Relaxed structures from a DFT study of B on Cd's site in CdS (F-43m)

They can include metastable forms and reference structures, such as a clean host or a free molecule. Learned potentials proposed many of the starting structures, and made any amorphous part.

A periodic cell (BCd26S27, charge +1), relaxed in r2SCAN:
54
Lattice="-8.8163 0 8.8163 0 8.8163 8.8163 -8.8163 8.8163 0" pbc="T T T"
Cd -2.89 2.892 0.039
Cd -5.942 5.946 0.029
Cd -2.877 0.045 2.88
Cd -5.879 2.942 2.94
Cd -0.035 2.889 2.885
Cd -8.782 5.934 2.886
Cd -5.946 8.802 2.872
S -4.406 4.401 4.409
S -7.354 7.357 4.415
S -10.267 10.27 4.421
Cd -5.926 0.045 5.926
Cd -8.787 2.879 5.942
Cd -2.937 2.943 5.879
Cd -5.875 5.881 5.874
Cd -0.032 5.944 5.936
Cd -8.811 8.815 5.913
Cd -2.879 8.8 5.939
S -10.292 7.335 7.34
S -7.338 10.292 7.338
S -7.36 4.413 7.358
S -4.414 7.358 7.356
S -13.21 10.268 7.364
S -10.269 13.213 7.36
Cd -5.928 2.89 8.777
Cd -8.815 5.916 8.816
Cd -2.877 5.943 8.782
Cd -11.718 8.814 8.822
Cd -5.914 8.817 8.811
Cd -8.815 11.726 8.816
B -8.816 17.615 8.822
S -16.469 9.979 9.973
S -9.985 16.456 9.987
S -10.272 4.415 10.274
S -7.338 7.336 10.294
S -13.22 7.359 10.278
S -10.293 10.292 10.295
S -4.419 10.268 10.272
S -13.222 13.223 10.25
S -7.357 13.212 10.274
Cd -8.82 8.818 11.72
Cd -11.757 5.884 11.758
Cd -11.768 11.772 11.766
Cd -14.681 14.69 11.764
S -10.276 7.361 13.22
S -13.227 10.248 13.225
S -7.363 10.27 13.216
S -16.198 13.224 13.223
S -10.249 13.217 13.23
S -13.219 16.195 13.221
Cd -14.685 11.775 14.682
Cd -11.766 14.688 14.683
S -13.225 13.224 16.201
S -9.975 9.975 16.476
S -16.463 16.466 16.464

A periodic cell (BCd26S27, charge -1), relaxed in r2SCAN:
54
Lattice="-8.8163 0 8.8163 0 8.8163 8.8163 -8.8163 8.8163 0" pbc="T T T"
Cd -5.882 2.96 2.933
S -4.404 4.423 4.411
S -7.355 7.364 4.4
S -10.282 10.286 4.401
Cd -8.807 2.887 5.945
Cd -2.926 2.962 5.887
Cd -5.871 5.904 5.882
Cd -8.819 8.839 5.89
S -10.286 7.348 7.347
S -13.23 10.287 7.348
S -7.344 4.413 7.359
S -4.387 7.362 7.366
S -7.337 10.293 7.353
S -10.269 13.255 7.363
B -8.803 0.035 8.83
Cd -11.678 2.881 8.827
Cd -8.809 5.909 8.822
Cd -11.744 8.839 8.813
Cd -5.879 8.831 8.831
Cd -14.755 11.696 8.828
Cd -8.812 11.765 8.821
Cd -11.676 14.779 8.868
S -16.467 9.979 9.977
S -9.974 16.485 9.988
S -10.269 4.414 10.291
S -7.327 7.34 10.304
S -13.231 7.365 10.28
S -10.281 10.293 10.296
S -4.39 10.284 10.296
S -13.223 13.211 10.26
S -7.354 13.257 10.282
Cd -14.745 8.829 11.705
Cd -17.616 11.695 11.693
Cd -8.858 14.784 11.687
Cd -11.681 17.595 11.693
Cd -11.748 5.903 11.762
Cd -8.802 8.831 11.752
Cd -11.763 11.775 11.776
Cd -14.668 14.676 11.782
S -10.262 7.361 13.247
S -13.208 10.246 13.242
S -7.336 10.283 13.242
S -16.186 13.209 13.229
S -10.247 13.215 13.24
S -13.216 16.183 13.234
Cd -14.669 11.777 14.693
Cd -11.764 14.684 14.688
Cd -11.67 8.833 14.777
Cd -17.579 14.779 14.775
Cd -14.757 17.595 14.77
S -13.205 13.213 16.211
S -9.954 9.986 16.49
S -16.46 16.488 16.479
Cd -14.761 14.78 17.6

A periodic cell (BCd26S27, atomic moments summing to 0.5 μB), relaxed in r2SCAN:
54
Lattice="-8.8163 0 8.8163 0 8.8163 8.8163 -8.8163 8.8163 0" pbc="T T T"
Cd -2.877 2.881 0.007
Cd -5.882 2.949 2.932
Cd -0.009 2.881 2.87
S -4.408 4.409 4.407
S -7.358 7.358 4.396
S -10.281 10.277 4.398
Cd -8.81 2.88 5.938
Cd -2.935 2.947 5.88
Cd -5.879 5.891 5.873
Cd -8.821 8.827 5.891
S -10.298 7.339 7.333
S -13.232 10.276 7.35
S -7.343 10.294 7.338
S -7.357 4.407 7.351
S -4.402 7.359 7.355
S -10.276 13.238 7.355
B -8.816 0.005 8.814
Cd -5.945 2.88 8.804
Cd -8.82 5.909 8.811
Cd -2.872 5.956 8.824
Cd -11.739 8.827 8.811
Cd -5.897 8.828 8.814
Cd -8.818 11.751 8.814
S -16.479 9.976 9.968
S -9.982 16.471 9.978
S -13.233 13.221 10.243
S -10.279 4.408 10.275
S -7.342 7.341 10.29
S -13.234 7.36 10.274
S -10.294 10.294 10.29
S -4.402 10.275 10.279
S -7.358 13.238 10.275
Cd -14.764 8.826 11.684
Cd -8.817 8.828 11.734
Cd -8.831 14.77 11.685
Cd -11.69 17.625 11.686
Cd -11.759 5.89 11.753
Cd -11.775 11.781 11.761
Cd -14.684 14.687 11.763
S -10.277 7.358 13.229
S -13.225 10.25 13.223
S -7.352 10.277 13.229
S -16.204 13.221 13.215
S -10.253 13.216 13.228
S -13.229 16.192 13.219
Cd -14.687 11.782 14.675
Cd -11.777 14.687 14.672
Cd -8.808 5.957 14.76
Cd -11.692 8.821 14.756
Cd -5.945 8.81 14.757
S -13.22 13.217 16.197
S -9.973 9.975 16.476
S -16.468 16.471 16.467
Cd -14.762 14.771 17.62

A periodic cell (BCd26S27, charge +1), relaxed in r2SCAN:
54
Lattice="-8.8163 0 8.8163 0 8.8163 8.8163 -8.8163 8.8163 0" pbc="T T T"
Cd -2.892 2.896 0.096
Cd -5.897 5.911 0.093
Cd -0.102 2.924 2.93
Cd -5.83 2.958 2.89
Cd -5.919 8.728 2.873
S -4.367 4.412 4.383
S -7.369 7.309 4.371
S -10.289 10.226 4.388
Cd -5.833 5.916 5.839
Cd -5.858 0.081 5.862
Cd -8.729 2.92 5.883
Cd -0.083 5.921 5.923
Cd -2.885 8.724 5.909
Cd -8.785 8.805 5.863
Cd -5.881 11.729 5.893
Cd -11.692 11.779 5.85
S -7.311 4.427 7.322
S -10.266 7.327 7.318
S -13.166 10.291 7.327
S -4.367 7.311 7.379
S -7.341 10.25 7.355
S -10.284 13.232 7.388
B -8.427 0.337 8.444
Cd -5.867 2.921 8.736
Cd -8.76 5.926 8.778
Cd -11.674 8.841 8.778
Cd -5.852 8.808 8.805
Cd -8.786 11.749 8.802
Cd -11.754 14.679 8.947
S -16.412 10.023 9.887
S -10.236 4.436 10.244
S -13.168 7.375 10.248
S -7.304 7.329 10.286
S -4.368 10.226 10.303
S -10.27 10.3 10.283
S -13.292 13.125 10.329
S -7.367 13.23 10.299
S -10.241 16.165 10.254
Cd -11.728 5.889 11.737
Cd -8.77 8.843 11.688
Cd -11.78 11.693 11.792
Cd -14.731 14.647 11.789
Cd -8.934 14.671 11.756
Cd -11.738 17.488 11.75
S -10.236 7.373 13.181
S -13.249 10.192 13.248
S -7.316 10.295 13.178
S -10.316 13.128 13.303
S -16.224 13.188 13.268
S -13.285 16.103 13.297
Cd -11.776 14.652 14.743
S -13.24 13.177 16.237
S -9.88 10.014 16.417
S -16.382 16.542 16.4

A periodic cell (BCd63S64, charge +1), relaxed in r2SCAN:
128
Lattice="-11.755 0 11.755 0 11.755 11.755 -11.755 11.755 0" pbc="T T T"
Cd -2.86 2.862 0.031
Cd -8.906 8.91 0.03
B -11.755 11.754 0.001
Cd -8.908 11.735 2.849
Cd -2.853 0.038 2.854
Cd -5.88 2.943 2.94
Cd -0.03 2.861 2.856
Cd -8.816 5.88 2.941
Cd -2.942 5.883 2.941
Cd -5.879 8.82 2.941
Cd -11.725 8.903 2.855
S -4.406 4.406 4.406
S -7.349 7.349 4.407
S -10.298 10.302 4.407
S -13.207 13.212 4.409
Cd -8.816 2.943 5.877
Cd -2.94 2.943 5.879
Cd -5.878 5.879 5.878
Cd -8.815 8.819 5.878
Cd -2.942 8.82 5.878
Cd -11.753 11.757 5.913
S -7.349 4.405 7.35
S -10.292 7.343 7.343
S -4.407 7.349 7.349
S -7.342 10.294 7.342
S -16.167 13.219 7.343
S -13.217 16.169 7.342
S -13.231 10.28 7.35
S -10.278 13.233 7.35
Cd -5.876 2.943 8.815
Cd -8.815 5.881 8.814
Cd -2.94 5.88 8.815
Cd -11.752 8.82 8.817
Cd -5.878 8.819 8.814
Cd -14.693 11.761 8.818
Cd -8.818 11.755 8.817
Cd -11.759 14.696 8.817
Cd -8.896 0.038 8.896
Cd -11.729 2.854 8.904
Cd -0.031 8.909 8.902
Cd -2.853 11.735 8.904
S -10.302 4.409 10.3
S -7.342 7.343 10.291
S -13.232 7.351 10.279
S -16.16 10.28 10.28
S -10.285 10.286 10.285
S -4.408 10.303 10.299
S -19.1 13.21 10.303
S -13.225 13.225 10.286
S -7.351 13.233 10.278
S -16.167 16.169 10.292
S -10.279 16.161 10.279
S -13.209 19.103 10.3
Cd -8.899 2.861 11.723
Cd -2.851 8.908 11.724
Cd -11.755 5.917 11.754
Cd -14.694 8.82 11.759
Cd -8.817 8.82 11.751
Cd -17.598 11.756 11.758
Cd -11.755 11.758 11.755
Cd -5.914 11.758 11.752
Cd -14.693 14.696 11.752
Cd -8.818 14.697 11.758
Cd -17.631 17.639 11.777
Cd -11.755 17.602 11.755
S -22.355 12.916 12.909
S -12.912 22.354 12.914
S -13.21 4.411 13.209
S -16.169 7.344 13.219
S -10.279 7.351 13.232
S -19.104 10.303 13.213
S -13.226 10.286 13.226
S -7.35 10.28 13.231
S -16.16 13.232 13.232
S -10.286 13.226 13.225
S -4.409 13.21 13.209
S -19.16 16.106 13.193
S -13.231 16.161 13.231
S -7.342 16.169 13.218
S -10.3 19.102 13.21
S -16.101 19.165 13.192
Cd -11.759 8.821 14.693
Cd -14.694 11.755 14.693
Cd -8.818 11.761 14.693
Cd -17.648 14.695 14.691
Cd -11.753 14.696 14.693
Cd -20.573 17.622 14.691
Cd -14.691 17.652 14.689
Cd -17.615 20.58 14.689
S -19.165 13.195 16.101
S -22.072 16.107 16.104
S -13.193 19.162 16.104
S -16.101 22.074 16.102
S -13.22 7.344 16.169
S -16.17 10.295 16.169
S -10.28 10.28 16.161
S -13.233 13.233 16.16
S -7.343 13.219 16.168
S -16.16 16.163 16.16
S -10.293 16.169 16.169
S -19.103 19.108 16.159
Cd -17.635 11.784 17.632
Cd -11.758 11.758 17.597
Cd -20.575 14.696 17.618
Cd -14.692 14.696 17.648
Cd -23.488 17.639 17.633
Cd -17.633 17.637 17.632
Cd -11.778 17.636 17.634
Cd -20.575 20.579 17.647
Cd -14.691 20.579 17.617
Cd -17.631 23.493 17.631
S -13.213 10.304 19.103
S -10.303 13.211 19.102
S -19.107 16.164 19.106
S -16.161 19.108 19.105
S -16.105 13.195 19.163
S -13.193 16.103 19.163
S -22.073 19.166 19.163
S -19.16 22.073 19.16
Cd -17.62 14.696 20.574
Cd -14.692 17.621 20.573
Cd -20.577 17.654 20.576
Cd -17.649 20.579 20.575
S -16.107 16.107 22.072
S -19.165 19.167 22.073
S -12.912 12.914 22.357
S -22.352 22.357 22.351
Cd -17.636 17.64 23.488

A periodic cell (BCd26S27, charge +1), relaxed in HSE06:
54
Lattice="-8.8163 0 8.8163 0 8.8163 8.8163 -8.8163 8.8163 0" pbc="T T T"
Cd -2.888 2.891 0.032
Cd -5.941 5.946 0.03
Cd -2.879 0.041 2.881
Cd -5.876 2.945 2.941
Cd -0.031 2.89 2.884
Cd -8.788 5.938 2.882
Cd -2.945 5.882 2.944
Cd -5.945 8.804 2.872
S -4.406 4.4 4.41
S -7.352 7.351 4.406
S -10.272 10.273 4.41
Cd -5.928 0.045 5.929
Cd -8.789 2.879 5.942
Cd -2.938 2.945 5.876
Cd -5.872 5.88 5.872
Cd -0.031 5.944 5.937
Cd -8.812 8.817 5.9
Cd -2.878 8.803 5.94
S -10.29 7.336 7.342
S -7.34 10.289 7.342
S -7.354 4.404 7.354
S -4.404 7.352 7.353
S -13.219 10.273 7.359
S -10.275 13.221 7.356
Cd -5.932 2.887 8.782
Cd -8.815 5.903 8.816
Cd -2.875 5.945 8.787
Cd -11.731 8.816 8.821
Cd -5.9 8.818 8.812
Cd -8.816 11.737 8.817
B -8.812 17.618 8.817
S -16.474 9.976 9.976
S -9.979 16.465 9.983
S -13.222 13.222 10.246
S -10.278 4.405 10.279
S -7.34 7.337 10.293
S -13.226 7.353 10.282
S -10.291 10.289 10.293
S -4.408 10.273 10.276
S -7.354 13.22 10.28
Cd -8.819 8.819 11.732
Cd -11.766 11.772 11.765
Cd -14.681 14.691 11.763
S -10.281 7.354 13.227
S -13.225 10.245 13.224
S -7.358 10.275 13.224
S -16.198 13.225 13.225
S -10.246 13.217 13.229
S -13.221 16.197 13.225
Cd -14.685 11.773 14.683
Cd -11.764 14.689 14.683
S -13.227 13.225 16.202
S -9.977 9.973 16.48
S -16.463 16.464 16.465

A periodic cell (BCd26S27, net moment 1 μB), relaxed in HSE06:
54
Lattice="-8.8163 0 8.8163 0 8.8163 8.8163 -8.8163 8.8163 0" pbc="T T T"
Cd -2.882 2.886 0.022
Cd -2.88 0.006 2.874
Cd -0.026 2.887 2.876
Cd -5.88 2.952 2.935
Cd -8.814 5.951 2.872
Cd -5.945 8.806 2.871
S -4.409 4.411 4.407
S -7.358 7.359 4.407
S -10.283 10.277 4.407
Cd -5.94 0.006 5.934
Cd -8.794 2.886 5.932
Cd -2.938 2.951 5.877
Cd -5.877 5.888 5.87
Cd -8.822 8.828 5.891
Cd -2.879 8.805 5.936
S -10.293 7.344 7.338
S -13.224 10.277 7.348
S -7.347 10.29 7.341
S -7.358 4.416 7.351
S -4.412 7.36 7.352
S -10.277 13.229 7.354
B -8.816 0.005 8.815
Cd -5.94 2.887 8.788
Cd -8.82 5.91 8.811
Cd -14.76 5.952 8.819
Cd -2.878 5.952 8.808
Cd -11.739 8.828 8.81
Cd -5.897 8.829 8.815
Cd -8.818 11.75 8.813
S -16.48 9.978 9.967
S -9.983 16.472 9.979
S -13.231 13.218 10.249
S -10.28 4.416 10.274
S -7.346 7.346 10.286
S -13.224 7.36 10.275
S -10.29 10.29 10.285
S -4.412 10.278 10.279
S -7.357 13.228 10.275
Cd -8.817 8.828 11.734
Cd -11.761 5.889 11.756
Cd -11.768 11.773 11.758
Cd -14.688 14.691 11.759
S -10.279 7.36 13.221
S -13.226 10.247 13.222
S -7.353 10.278 13.22
S -16.198 13.218 13.217
S -10.254 13.216 13.226
S -13.227 16.185 13.221
Cd -14.689 11.774 14.681
Cd -11.77 14.69 14.679
Cd -8.823 5.953 14.754
S -13.221 13.216 16.196
S -9.97 9.976 16.477
S -16.469 16.473 16.466

A periodic cell (BCd26S27, charge -1), relaxed in HSE06:
54
Lattice="-8.8163 0 8.8163 0 8.8163 8.8163 -8.8163 8.8163 0" pbc="T T T"
Cd -2.868 2.887 0.026
Cd -5.878 2.963 2.937
Cd -5.93 8.817 2.888
S -4.402 4.424 4.413
S -7.356 7.365 4.412
S -10.284 10.285 4.408
Cd -8.791 2.89 5.942
Cd -2.927 2.963 5.887
Cd -5.869 5.902 5.88
Cd -8.821 8.84 5.891
Cd -2.859 8.814 5.956
S -10.282 7.35 7.35
S -13.223 10.286 7.347
S -7.344 4.423 7.359
S -4.396 7.362 7.367
S -7.34 10.289 7.358
S -10.269 13.248 7.364
B -8.803 0.034 8.826
Cd -5.934 2.884 8.814
Cd -8.809 5.91 8.823
Cd -14.757 5.962 8.797
Cd -11.742 8.84 8.811
Cd -5.878 8.833 8.832
Cd -8.813 11.766 8.82
Cd -11.679 14.777 8.856
S -16.474 9.981 9.975
S -9.971 16.487 9.985
S -10.269 4.422 10.291
S -7.331 7.346 10.301
S -13.219 7.366 10.28
S -10.276 10.289 10.293
S -4.396 10.283 10.298
S -13.225 13.21 10.263
S -7.354 13.247 10.281
Cd -17.63 11.701 11.7
Cd -8.842 14.78 11.691
Cd -11.684 17.601 11.697
Cd -11.749 5.902 11.764
Cd -8.8 8.833 11.753
Cd -11.758 11.772 11.771
Cd -14.672 14.682 11.777
S -10.263 7.362 13.237
S -13.209 10.247 13.241
S -7.334 10.284 13.234
S -16.182 13.21 13.227
S -10.247 13.212 13.242
S -13.218 16.179 13.233
Cd -14.675 11.772 14.695
Cd -11.762 14.688 14.69
Cd -17.592 14.776 14.77
Cd -14.754 17.602 14.766
S -13.205 13.211 16.206
S -9.957 9.986 16.492
S -16.462 16.485 16.48

A periodic cell (BCd26S27, charge +1), relaxed in DD-RSH-CAM:
54
Lattice="-8.8163 0 8.8163 0 8.8163 8.8163 -8.8163 8.8163 0" pbc="T T T"
Cd -2.886 2.889 0.029
Cd -5.944 5.948 0.028
Cd -2.877 0.037 2.879
Cd -5.876 2.944 2.941
Cd -0.028 2.887 2.882
Cd -8.791 5.94 2.88
Cd -2.945 5.881 2.943
Cd -5.947 8.805 2.87
S -4.406 4.4 4.41
S -7.352 7.351 4.404
S -10.272 10.274 4.408
Cd -5.93 0.041 5.931
Cd -8.792 2.876 5.945
Cd -2.937 2.944 5.876
Cd -5.872 5.88 5.872
Cd -0.028 5.946 5.939
Cd -8.812 8.816 5.898
Cd -2.876 8.804 5.942
S -10.291 7.337 7.342
S -7.34 10.29 7.341
S -7.353 4.402 7.354
S -4.403 7.352 7.353
S -13.221 10.274 7.359
S -10.276 13.223 7.356
Cd -5.935 2.884 8.785
Cd -8.815 5.901 8.816
Cd -2.873 5.947 8.789
Cd -11.733 8.816 8.821
Cd -5.898 8.818 8.812
Cd -8.816 11.739 8.817
B -8.812 17.619 8.816
S -16.476 9.975 9.974
S -9.977 16.468 9.981
S -13.222 13.222 10.244
S -10.278 4.404 10.279
S -7.34 7.337 10.293
S -13.228 7.353 10.282
S -10.291 10.29 10.293
S -4.406 10.273 10.276
S -7.354 13.222 10.28
Cd -8.819 8.818 11.734
Cd -11.766 11.772 11.764
Cd -14.681 14.691 11.763
S -10.282 7.354 13.229
S -13.225 10.244 13.224
S -7.357 10.275 13.226
S -16.2 13.226 13.225
S -10.244 13.217 13.229
S -13.221 16.199 13.225
Cd -14.685 11.773 14.683
Cd -11.764 14.689 14.683
S -13.227 13.226 16.203
S -9.976 9.971 16.482
S -16.466 16.466 16.468

A periodic cell (BCd26S27, net moment 1 μB), relaxed in DD-RSH-CAM:
54
Lattice="-8.8163 0 8.8163 0 8.8163 8.8163 -8.8163 8.8163 0" pbc="T T T"
Cd -2.88 2.883 0.02
Cd -0.024 2.885 2.874
Cd -5.88 2.952 2.935
Cd -8.817 5.953 2.87
Cd -5.947 8.808 2.869
S -4.409 4.412 4.406
S -7.358 7.359 4.405
S -10.283 10.278 4.404
Cd -8.796 2.884 5.934
Cd -2.938 2.951 5.877
Cd -5.877 5.888 5.87
Cd -8.822 8.827 5.889
Cd -2.877 8.807 5.939
S -10.293 7.344 7.338
S -13.226 10.277 7.348
S -7.347 10.29 7.341
S -7.358 4.415 7.35
S -4.41 7.359 7.352
S -10.277 13.232 7.354
B -8.816 0.006 8.815
Cd -5.942 2.884 8.79
Cd -8.82 5.907 8.811
Cd -14.761 5.954 8.816
Cd -2.876 5.954 8.811
Cd -11.741 8.827 8.81
Cd -5.896 8.828 8.815
Cd -8.818 11.752 8.813
S -16.482 9.977 9.965
S -9.981 16.475 9.976
S -13.232 13.218 10.248
S -10.281 4.415 10.275
S -7.346 7.346 10.285
S -13.226 7.359 10.275
S -10.29 10.29 10.285
S -4.409 10.278 10.279
S -7.357 13.231 10.275
Cd -8.817 8.828 11.736
Cd -2.879 8.818 11.689
Cd -11.761 5.889 11.755
Cd -11.768 11.772 11.758
Cd -14.689 14.691 11.759
S -10.279 7.36 13.223
S -13.226 10.246 13.222
S -7.353 10.278 13.222
S -16.199 13.218 13.217
S -10.253 13.216 13.227
S -13.227 16.187 13.221
Cd -14.689 11.773 14.682
Cd -11.77 14.69 14.68
Cd -8.82 5.954 14.756
Cd -5.942 8.819 14.752
S -13.221 13.216 16.198
S -9.969 9.975 16.479
S -16.471 16.476 16.468

A periodic cell (BCd26S27, charge -1), relaxed in DD-RSH-CAM:
54
Lattice="-8.8163 0 8.8163 0 8.8163 8.8163 -8.8163 8.8163 0" pbc="T T T"
Cd -2.865 2.885 0.023
Cd -5.878 2.963 2.937
S -4.402 4.425 4.413
S -7.355 7.364 4.409
S -10.285 10.286 4.405
Cd -8.794 2.887 5.945
Cd -2.927 2.963 5.887
Cd -5.869 5.902 5.88
Cd -8.821 8.839 5.889
Cd -2.856 8.816 5.958
S -13.225 10.287 7.346
S -7.343 4.422 7.359
S -10.282 7.35 7.35
S -4.393 7.362 7.367
S -7.34 10.289 7.358
S -10.269 13.252 7.363
B -8.804 0.035 8.826
Cd -5.937 2.882 8.817
Cd -8.809 5.907 8.823
Cd -14.758 5.964 8.793
Cd -11.744 8.839 8.811
Cd -5.876 8.832 8.832
Cd -8.813 11.768 8.82
Cd -11.678 14.778 8.859
S -16.476 9.98 9.973
S -9.968 16.49 9.983
S -10.27 4.42 10.292
S -7.332 7.346 10.3
S -13.221 7.365 10.28
S -10.276 10.29 10.293
S -4.394 10.284 10.299
S -13.225 13.21 10.262
S -7.354 13.251 10.282
Cd -14.748 8.82 11.701
Cd -17.627 11.699 11.698
Cd -8.846 14.782 11.689
Cd -11.683 17.598 11.695
Cd -11.749 5.902 11.764
Cd -8.8 8.832 11.755
Cd -11.758 11.771 11.771
Cd -14.673 14.682 11.777
S -10.263 7.361 13.24
S -13.209 10.245 13.241
S -7.334 10.284 13.236
S -16.183 13.21 13.227
S -10.245 13.211 13.243
S -13.218 16.18 13.233
Cd -14.675 11.771 14.695
Cd -11.761 14.688 14.69
Cd -17.589 14.777 14.772
Cd -14.756 17.599 14.768
S -13.204 13.21 16.208
S -9.955 9.986 16.494
S -16.465 16.488 16.482
